Relaxed structures: BaMgAu2Al2

In BaMgAu2Al2, every Au atom was replaced by Cu, Pd, Ag or Hg. Each began in the structure of BaMgAu2Al2, and the atoms and the lattice relaxed within its symmetry.

BaMgAu2Al2 (P-3m1), relaxed in r2SCAN (our DFT code):
{"group": "P-3m1", "cell": {"a": 4.495, "c": 7.95}, "sites": [["Al", "2d", "1/3", "2/3", 0.6737], ["Au", "2d", "1/3", "2/3", 0.3234], ["Ba", "1a", 0, 0, 0], ["Mg", "1b", 0, 0, 0.5]]}

BaMgAu2Al2 (P-3m1), relaxed in PBEsol (our DFT code):
{"group": "P-3m1", "cell": {"a": 4.477, "c": 7.834}, "sites": [["Al", "2d", "1/3", "2/3", 0.6786], ["Au", "2d", "1/3", "2/3", 0.3229], ["Ba", "1a", 0, 0, 0], ["Mg", "1b", 0, 0, 0.5]]}

BaMgAu2Al2 (P-3m1), relaxed in LDA (VASP):
{"group": "P-3m1", "cell": {"a": 4.436, "c": 7.761}, "sites": [["Al", "2d", "1/3", "2/3", 0.6792], ["Au", "2d", "1/3", "2/3", 0.3226], ["Ba", "1a", 0, 0, 0], ["Mg", "1b", 0, 0, 0.5]]}

BaMgAu2Al2 (P-3m1), relaxed in r2SCAN+SOC (our DFT code):
{"group": "P-3m1", "cell": {"a": 4.485, "c": 7.935}, "sites": [["Al", "2d", "1/3", "2/3", 0.6726], ["Au", "2d", "1/3", "2/3", 0.3231], ["Ba", "1a", 0, 0, 0], ["Mg", "1b", 0, 0, 0.5]]}

BaMgAu2Al2 (P-3m1), relaxed in r2SCAN-L (VASP):
{"group": "P-3m1", "cell": {"a": 4.5, "c": 7.929}, "sites": [["Al", "2d", "1/3", "2/3", 0.6785], ["Au", "2d", "1/3", "2/3", 0.3233], ["Ba", "1a", 0, 0, 0], ["Mg", "1b", 0, 0, 0.5]]}

BaMgAu2Al2 (P-3m1), relaxed in HISS+SOC (our DFT code):
{"group": "P-3m1", "cell": {"a": 4.493, "c": 7.929}, "sites": [["Al", "2d", "1/3", "2/3", 0.6731], ["Au", "2d", "1/3", "2/3", 0.3247], ["Ba", "1a", 0, 0, 0], ["Mg", "1b", 0, 0, 0.5]]}

BaMgAu2Al2 (P-3m1), relaxed in AM05 (SIESTA):
{"group": "P-3m1", "cell": {"a": 4.508, "c": 7.787}, "sites": [["Al", "2d", "1/3", "2/3", 0.6806], ["Au", "2d", "1/3", "2/3", 0.323], ["Ba", "1a", 0, 0, 0], ["Mg", "1b", 0, 0, 0.5]]}

BaMgCu2Al2 (P-3m1), relaxed in PBEsol (our DFT code):
{"group": "P-3m1", "cell": {"a": 4.338, "c": 7.748}, "sites": [["Al", "2d", "1/3", "2/3", 0.6789], ["Ba", "1a", 0, 0, 0], ["Cu", "2d", "1/3", "2/3", 0.3418], ["Mg", "1b", 0, 0, 0.5]]}

BaMgCu2Al2 (P-3m1), relaxed in LDA (VASP):
{"group": "P-3m1", "cell": {"a": 4.287, "c": 7.688}, "sites": [["Al", "2d", "1/3", "2/3", 0.6803], ["Ba", "1a", 0, 0, 0], ["Cu", "2d", "1/3", "2/3", 0.3432], ["Mg", "1b", 0, 0, 0.5]]}

BaMgCu2Al2 (P-3m1), relaxed in r2SCAN+SOC (our DFT code):
{"group": "P-3m1", "cell": {"a": 4.369, "c": 7.846}, "sites": [["Al", "2d", "1/3", "2/3", 0.6734], ["Ba", "1a", 0, 0, 0], ["Cu", "2d", "1/3", "2/3", 0.343], ["Mg", "1b", 0, 0, 0.5]]}

BaMgCu2Al2 (P-3m1), relaxed in r2SCAN-L (VASP):
{"group": "P-3m1", "cell": {"a": 4.362, "c": 7.795}, "sites": [["Al", "2d", "1/3", "2/3", 0.6761], ["Ba", "1a", 0, 0, 0], ["Cu", "2d", "1/3", "2/3", 0.3417], ["Mg", "1b", 0, 0, 0.5]]}

BaMgCu2Al2 (P-3m1), relaxed in HSE06 (our DFT code):
{"group": "P-3m1", "cell": {"a": 4.409, "c": 7.869}, "sites": [["Al", "2d", "1/3", "2/3", 0.6755], ["Ba", "1a", 0, 0, 0], ["Cu", "2d", "1/3", "2/3", 0.3455], ["Mg", "1b", 0, 0, 0.5]]}

BaMgCu2Al2 (P-3m1), relaxed in HISS+SOC (our DFT code):
{"group": "P-3m1", "cell": {"a": 4.405, "c": 7.87}, "sites": [["Al", "2d", "1/3", "2/3", 0.6747], ["Ba", "1a", 0, 0, 0], ["Cu", "2d", "1/3", "2/3", 0.3456], ["Mg", "1b", 0, 0, 0.5]]}

BaMgPd2Al2 (P-3m1), relaxed in PBEsol (our DFT code):
{"group": "P-3m1", "cell": {"a": 4.424, "c": 7.693}, "sites": [["Al", "2d", "1/3", "2/3", 0.6776], ["Ba", "1a", 0, 0, 0], ["Mg", "1b", 0, 0, 0.5], ["Pd", "2d", "1/3", "2/3", 0.3422]]}

BaMgPd2Al2 (P-3m1), relaxed in LDA (VASP):
{"group": "P-3m1", "cell": {"a": 4.361, "c": 7.696}, "sites": [["Al", "2d", "1/3", "2/3", 0.6893], ["Ba", "1a", 0, 0, 0], ["Mg", "1b", 0, 0, 0.5], ["Pd", "2d", "1/3", "2/3", 0.3602]]}

BaMgPd2Al2 (P-3m1), relaxed in r2SCAN+SOC (our DFT code):
{"group": "P-3m1", "cell": {"a": 4.445, "c": 7.838}, "sites": [["Al", "2d", "1/3", "2/3", 0.6735], ["Ba", "1a", 0, 0, 0], ["Mg", "1b", 0, 0, 0.5], ["Pd", "2d", "1/3", "2/3", 0.3444]]}

BaMgPd2Al2 (P-3m1), relaxed in r2SCAN-L (VASP):
{"group": "P-3m1", "cell": {"a": 4.448, "c": 7.802}, "sites": [["Al", "2d", "1/3", "2/3", 0.6775], ["Ba", "1a", 0, 0, 0], ["Mg", "1b", 0, 0, 0.5], ["Pd", "2d", "1/3", "2/3", 0.3446]]}

BaMgPd2Al2 (P-3m1), relaxed in HSE06 (our DFT code):
{"group": "P-3m1", "cell": {"a": 4.484, "c": 7.698}, "sites": [["Al", "2d", "1/3", "2/3", 0.6682], ["Ba", "1a", 0, 0, 0], ["Mg", "1b", 0, 0, 0.5], ["Pd", "2d", "1/3", "2/3", 0.3366]]}

BaMgPd2Al2 (P-3m1), relaxed in HISS+SOC (our DFT code):
{"group": "P-3m1", "cell": {"a": 4.485, "c": 7.696}, "sites": [["Al", "2d", "1/3", "2/3", 0.6671], ["Ba", "1a", 0, 0, 0], ["Mg", "1b", 0, 0, 0.5], ["Pd", "2d", "1/3", "2/3", 0.3367]]}

BaMgAg2Al2 (P-3m1), relaxed in PBEsol (our DFT code):
{"group": "P-3m1", "cell": {"a": 4.527, "c": 7.898}, "sites": [["Ag", "2d", "1/3", "2/3", 0.3343], ["Al", "2d", "1/3", "2/3", 0.6892], ["Ba", "1a", 0, 0, 0], ["Mg", "1b", 0, 0, 0.5]]}

BaMgAg2Al2 (P-3m1), relaxed in LDA (VASP):
{"group": "P-3m1", "cell": {"a": 4.474, "c": 7.821}, "sites": [["Ag", "2d", "1/3", "2/3", 0.3352], ["Al", "2d", "1/3", "2/3", 0.6898], ["Ba", "1a", 0, 0, 0], ["Mg", "1b", 0, 0, 0.5]]}

BaMgAg2Al2 (P-3m1), relaxed in r2SCAN+SOC (our DFT code):
{"group": "P-3m1", "cell": {"a": 4.561, "c": 8.017}, "sites": [["Ag", "2d", "1/3", "2/3", 0.3347], ["Al", "2d", "1/3", "2/3", 0.6835], ["Ba", "1a", 0, 0, 0], ["Mg", "1b", 0, 0, 0.5]]}

BaMgAg2Al2 (P-3m1), relaxed in r2SCAN-L (VASP):
{"group": "P-3m1", "cell": {"a": 4.566, "c": 7.978}, "sites": [["Ag", "2d", "1/3", "2/3", 0.3352], ["Al", "2d", "1/3", "2/3", 0.6881], ["Ba", "1a", 0, 0, 0], ["Mg", "1b", 0, 0, 0.5]]}

BaMgAg2Al2 (P-3m1), relaxed in HSE06 (our DFT code):
{"group": "P-3m1", "cell": {"a": 4.601, "c": 7.981}, "sites": [["Ag", "2d", "1/3", "2/3", 0.3366], ["Al", "2d", "1/3", "2/3", 0.6837], ["Ba", "1a", 0, 0, 0], ["Mg", "1b", 0, 0, 0.5]]}

BaMgAg2Al2 (P-3m1), relaxed in HISS+SOC (our DFT code):
{"group": "P-3m1", "cell": {"a": 4.6, "c": 7.983}, "sites": [["Ag", "2d", "1/3", "2/3", 0.3363], ["Al", "2d", "1/3", "2/3", 0.6828], ["Ba", "1a", 0, 0, 0], ["Mg", "1b", 0, 0, 0.5]]}

BaMgHg2Al2 (P-3m1), relaxed in PBEsol (our DFT code):
{"group": "P-3m1", "cell": {"a": 4.609, "c": 7.922}, "sites": [["Al", "2d", "1/3", "2/3", 0.6995], ["Ba", "1a", 0, 0, 0], ["Hg", "2d", "1/3", "2/3", 0.3077], ["Mg", "1b", 0, 0, 0.5]]}

BaMgHg2Al2 (P-3m1), relaxed in LDA (VASP):
{"group": "P-3m1", "cell": {"a": 4.563, "c": 7.845}, "sites": [["Al", "2d", "1/3", "2/3", 0.7002], ["Ba", "1a", 0, 0, 0], ["Hg", "2d", "1/3", "2/3", 0.3085], ["Mg", "1b", 0, 0, 0.5]]}

BaMgHg2Al2 (P-3m1), relaxed in r2SCAN+SOC (our DFT code):
{"group": "P-3m1", "cell": {"a": 4.605, "c": 8.07}, "sites": [["Al", "2d", "1/3", "2/3", 0.6918], ["Ba", "1a", 0, 0, 0], ["Hg", "2d", "1/3", "2/3", 0.3085], ["Mg", "1b", 0, 0, 0.5]]}

BaMgHg2Al2 (P-3m1), relaxed in r2SCAN-L (VASP):
{"group": "P-3m1", "cell": {"a": 4.646, "c": 8.054}, "sites": [["Al", "2d", "1/3", "2/3", 0.6988], ["Ba", "1a", 0, 0, 0], ["Hg", "2d", "1/3", "2/3", 0.3071], ["Mg", "1b", 0, 0, 0.5]]}

BaMgHg2Al2 (P-3m1), relaxed in HSE06 (our DFT code):
{"group": "P-3m1", "cell": {"a": 4.651, "c": 8.036}, "sites": [["Al", "2d", "1/3", "2/3", 0.6962], ["Ba", "1a", 0, 0, 0], ["Hg", "2d", "1/3", "2/3", 0.3082], ["Mg", "1b", 0, 0, 0.5]]}

BaMgHg2Al2 (P-3m1), relaxed in HISS+SOC (our DFT code):
{"group": "P-3m1", "cell": {"a": 4.612, "c": 8.052}, "sites": [["Al", "2d", "1/3", "2/3", 0.6932], ["Ba", "1a", 0, 0, 0], ["Hg", "2d", "1/3", "2/3", 0.3077], ["Mg", "1b", 0, 0, 0.5]]}

BaMgHg2Al2 (P-3m1), relaxed in AM05 (SIESTA):
{"group": "P-3m1", "cell": {"a": 4.612, "c": 7.81}, "sites": [["Al", "2d", "1/3", "2/3", 0.7], ["Ba", "1a", 0, 0, 0], ["Hg", "2d", "1/3", "2/3", 0.309], ["Mg", "1b", 0, 0, 0.5]]}

BaMgHg2Al2 (P-3m1), held on the lattice of BaMgAu2Al2, relaxed in r2SCAN (our DFT code):
{"group": "P-3m1", "cell": {"a": 4.496, "c": 7.949}, "sites": [["Al", "2d", "1/3", "2/3", 0.6951], ["Ba", "1a", 0, 0, 0], ["Hg", "2d", "1/3", "2/3", 0.3078], ["Mg", "1b", 0, 0, 0.5]]}

BaMgHg2Al2 (P-3m1), held on the lattice of BaMgAu2Al2, relaxed in PBEsol (our DFT code):
{"group": "P-3m1", "cell": {"a": 4.477, "c": 7.834}, "sites": [["Al", "2d", "1/3", "2/3", 0.7024], ["Ba", "1a", 0, 0, 0], ["Hg", "2d", "1/3", "2/3", 0.3084], ["Mg", "1b", 0, 0, 0.5]]}

BaMgHg2Al2 (P-3m1), held on the lattice of BaMgAu2Al2, relaxed in LDA (VASP):
{"group": "P-3m1", "cell": {"a": 4.437, "c": 7.761}, "sites": [["Al", "2d", "1/3", "2/3", 0.7031], ["Ba", "1a", 0, 0, 0], ["Hg", "2d", "1/3", "2/3", 0.3093], ["Mg", "1b", 0, 0, 0.5]]}

BaMgHg2Al2 (P-3m1), held on the lattice of BaMgAu2Al2, relaxed in r2SCAN+SOC (our DFT code):
{"group": "P-3m1", "cell": {"a": 4.485, "c": 7.934}, "sites": [["Al", "2d", "1/3", "2/3", 0.6926], ["Ba", "1a", 0, 0, 0], ["Hg", "2d", "1/3", "2/3", 0.3074], ["Mg", "1b", 0, 0, 0.5]]}

BaMgHg2Al2 (P-3m1), held on the lattice of BaMgAu2Al2, relaxed in r2SCAN-L (VASP):
{"group": "P-3m1", "cell": {"a": 4.5, "c": 7.929}, "sites": [["Al", "2d", "1/3", "2/3", 0.7005], ["Ba", "1a", 0, 0, 0], ["Hg", "2d", "1/3", "2/3", 0.3079], ["Mg", "1b", 0, 0, 0.5]]}

BaMgHg2Al2 (P-3m1), held on the lattice of BaMgAu2Al2, relaxed in HSE06 (our DFT code):
{"group": "P-3m1", "cell": {"a": 4.517, "c": 7.926}, "sites": [["Al", "2d", "1/3", "2/3", 0.6973], ["Ba", "1a", 0, 0, 0], ["Hg", "2d", "1/3", "2/3", 0.3083], ["Mg", "1b", 0, 0, 0.5]]}

BaMgHg2Al2 (P-3m1), held on the lattice of BaMgAu2Al2, relaxed in HISS+SOC (our DFT code):
{"group": "P-3m1", "cell": {"a": 4.493, "c": 7.929}, "sites": [["Al", "2d", "1/3", "2/3", 0.6935], ["Ba", "1a", 0, 0, 0], ["Hg", "2d", "1/3", "2/3", 0.3069], ["Mg", "1b", 0, 0, 0.5]]}
